Relaxed structures: Sc4RuCo

In Sc4RuCo, every Ru atom was replaced by Fe or Ir. Each began in the structure of Sc4RuCo, and the atoms and the lattice relaxed within its symmetry.

Sc4RuCo (P4/mmm), spin-polarized, relaxed in optPBE-vdW (VASP):
{"group": "P4/mmm", "cell": {"a": 3.197, "c": 11.461}, "sites": [["Co", "1a", 0, 0, 0], ["Ru", "1d", 0.5, 0.5, 0.5], ["Sc", "2g", 0, 0, 0.3651], ["Sc", "2h", 0.5, 0.5, 0.1309]]}

Sc4FeCo (P4/mmm), spin-polarized, relaxed in optPBE-vdW (VASP):
{"group": "P4/mmm", "cell": {"a": 3.137, "c": 11.483}, "sites": [["Co", "1a", 0, 0, 0], ["Fe", "1d", 0.5, 0.5, 0.5], ["Sc", "2g", 0, 0, 0.3702], ["Sc", "2h", 0.5, 0.5, 0.1324]]}

Sc4IrCo (P4/mmm), spin-polarized, relaxed in optPBE-vdW (VASP):
{"group": "P4/mmm", "cell": {"a": 3.14, "c": 11.968}, "sites": [["Co", "1a", 0, 0, 0], ["Ir", "1d", 0.5, 0.5, 0.5], ["Sc", "2g", 0, 0, 0.3603], ["Sc", "2h", 0.5, 0.5, 0.1277]]}

Sc4IrCo (P4/mmm), spin-polarized, relaxed in TPSS (VASP):
{"group": "P4/mmm", "cell": {"a": 3.115, "c": 11.95}, "sites": [["Co", "1a", 0, 0, 0], ["Ir", "1d", 0.5, 0.5, 0.5], ["Sc", "2g", 0, 0, 0.36], ["Sc", "2h", 0.5, 0.5, 0.1277]]}
